Relaxed structures: VWCr2

Films of VWCr2 with (110) faces were cut to different thicknesses. Each has the bulk's composition, and bare surfaces. The in-plane lattice was held at the bulk's, and all atoms relaxed.

VWCr2 (Fm-3m), relaxed in PBEsol (VASP):
{"group": "Fm-3m", "cell": {"a": 5.883}, "sites": [["Cr", "8c", 0.25, 0.25, 0.25], ["V", "4a", 0, 0, 0], ["W", "4b", 0, 0, 0.5]]}

The (110) surface of VWCr2 (Fm-3m), 4.2 Å film, relaxed in r2SCAN (VASP):
8
Lattice="4.1824 0 0 0 5.9149 0 0 0 15.0794" pbc="T T F"
W 2.091 0 6.532
Cr 0 1.468 6.627
V 2.091 2.957 6.629
Cr 0 4.447 6.627
V 0 0 8.451
Cr 2.091 1.49 8.452
W 0 2.957 8.547
Cr 2.091 4.425 8.452

The (110) surface of VWCr2 (Fm-3m), 4.2 Å film, relaxed in PBEsol (VASP):
8
Lattice="4.1596 0 0 0 5.8826 0 0 0 15.0794" pbc="T T F"
W 2.08 0 6.525
Cr 0 1.461 6.642
V 2.08 2.941 6.633
Cr 0 4.421 6.642
V 0 0 8.447
Cr 2.08 1.48 8.437
Cr 2.08 4.403 8.437
W 0 2.941 8.555

The (110) surface of VWCr2 (Fm-3m), 6.2 Å film, relaxed in r2SCAN (VASP):
12
Lattice="4.1824 0 0 0 5.9149 0 0 0 17.1589" pbc="T T F"
W 2.091 0 6.529
V 2.091 2.957 6.532
Cr 0 1.473 6.561
Cr 0 4.442 6.561
V 0 0 8.579
Cr 2.091 1.466 8.579
W 0 2.957 8.579
Cr 2.091 4.448 8.579
W 2.091 0 10.63
Cr 0 1.473 10.598
V 2.091 2.957 10.627
Cr 0 4.442 10.598

The (110) surface of VWCr2 (Fm-3m), 6.2 Å film, relaxed in PBEsol (VASP):
12
Lattice="4.1596 0 0 0 5.8826 0 0 0 17.1589" pbc="T T F"
W 2.08 0 6.526
V 2.08 2.941 6.526
Cr 0 1.462 6.591
Cr 0 4.421 6.591
V 0 0 8.579
Cr 2.08 1.459 8.579
W 0 2.941 8.579
Cr 2.08 4.424 8.579
W 2.08 0 10.633
Cr 0 1.462 10.568
V 2.08 2.941 10.633
Cr 0 4.421 10.568

The (110) surface of VWCr2 (Fm-3m), 8.3 Å film, relaxed in r2SCAN (VASP):
16
Lattice="4.1824 0 0 0 5.9149 0 0 0 19.2383" pbc="T T F"
W 2.091 0 6.526
Cr 0 1.478 6.561
V 2.091 2.957 6.555
Cr 0 4.437 6.561
V 0 0 8.551
Cr 2.091 1.474 8.565
W 0 2.957 8.581
Cr 2.091 4.44 8.565
W 2.091 0 10.658
Cr 0 1.483 10.674
V 2.091 2.957 10.687
Cr 0 4.432 10.674
V 0 0 12.684
Cr 2.091 1.48 12.677
W 0 2.957 12.712
Cr 2.091 4.435 12.677

The (110) surface of VWCr2 (Fm-3m), 8.3 Å film, relaxed in PBEsol (VASP):
16
Lattice="4.1596 0 0 0 5.8826 0 0 0 19.2383" pbc="T T F"
W 2.08 0 6.532
Cr 0 1.467 6.592
V 2.08 2.941 6.562
Cr 0 4.415 6.592
V 0 0 8.555
Cr 2.08 1.467 8.57
W 0 2.941 8.591
Cr 2.08 4.415 8.57
W 2.08 0 10.648
Cr 0 1.474 10.668
V 2.08 2.941 10.683
Cr 0 4.409 10.668
Cr 2.08 1.474 12.646
Cr 2.08 4.409 12.646
V 0 0 12.676
W 0 2.941 12.707
